Relaxed structures: ZrSiC2

In ZrSiC2, every Zr atom was replaced by Ti or Hf. Each began in the structure of ZrSiC2, and the atoms and the lattice relaxed within its symmetry.

TiSiC2 (R3m), held on the lattice of ZrSiC2, relaxed in r2SCAN:
{"group": "R3m", "cell": {"a": 3.309, "c": 16.899}, "sites": [["C", "3a", 0, 0, 0.506], ["C", "3a", 0, 0, 0.9945], ["Si", "3a", 0, 0, 0.6243], ["Ti", "3a", 0, 0, 0.1252]]}
